Computed properties of CdHfSiO5 (C2/c)

CdHfSiO5 was built from CaHfSiO5 (C2/c) by replacing Ca by Cd.

How was it computed?
The geometry is from HSE06 (VASP, 520 eV cutoff) under symmetry constraints. Values from r2SCAN (VASP) and the machine-learned potential MACE-MPA-0 follow a separate relaxation.

Computing times, on virtual CPUs of a shared Intel Xeon server
Method | k-points | One run
HSE06 (VASP) | 3×3×2 | 7.1 min on 16 CPUs
r2SCAN (VASP) | 5×5×4 | 5.3 min on 2 CPUs
MS2 (VASP) | 5×5×4 | 7.2 min on 2 CPUs
TASK (VASP) | 5×5×4 | 3.8 min on 2 CPUs
SCAN0 (VASP) | 3×3×2 | 4.4 min on 16 CPUs
MACE-MPA-0 | n/a | under 1 s on 1 CPU
One run is the wall time to compute the 16-atom cell from scratch, at fixed geometry with those k-points, plus any analysis of its bands, orbitals and charges, which differs between methods. Semilocal runs correct the energies, forces and stresses of HSE06 (VASP) for a coarse k-mesh, and a single run's time leaves them out.

A machine-learned potential finds that this structure, once disturbed, distorts and gains at least 6 meV per atom. The HSE06 k-mesh is coarse, which can put its gap about 0.05 eV off.

What does the calculation predict?
Property | Method and value
Band gap (eV) | HSE06 gives 4.54, r2SCAN gives 3.51
Formation energy (eV/atom) | HSE06 gives −2.805, r2SCAN gives −2.942, MACE-MPA-0 gives −2.815
Volume per atom (Å³) | HSE06 gives 12.96, r2SCAN gives 12.62, MACE-MPA-0 gives 13.47
Harmonic-mean electron mass (m_e) | HSE06 gives 0.443, r2SCAN gives 0.435
Harmonic-mean hole mass (m_e) | HSE06 gives 2.18

In HSE06 the gap is indirect; the conduction edge is mainly Cd s and O s.

What is known of its stability?
At 0 K, MACE-MPA-0 finds it unstable, with imaginary vibration at the zone centre (down to 47i cm⁻¹).

Where are the atoms?
data_CdHfSiO5
_symmetry_space_group_name_H-M 'C2/c'
_symmetry_Int_Tables_number 15
_cell_length_a 7.05
_cell_length_b 8.656
_cell_length_c 7.534
_cell_angle_alpha 90
_cell_angle_beta 115.54
_cell_angle_gamma 90
loop_
_atom_site_label
_atom_site_fract_x
_atom_site_fract_y
_atom_site_fract_z
O1 0 0.0855 0.75
O2 0.0817 0.2211 0.1198
O3 0.3186 0.0508 0.6079
Si1 0 0.3291 0.25
Cd1 0 0.6702 0.25
Hf1 0 0 0

Hf has 6 O at 2.02 to 2.09 Å; Cd has 3 O at 2.11 to 2.29 Å; Si has 4 O at 1.63 to 1.64 Å.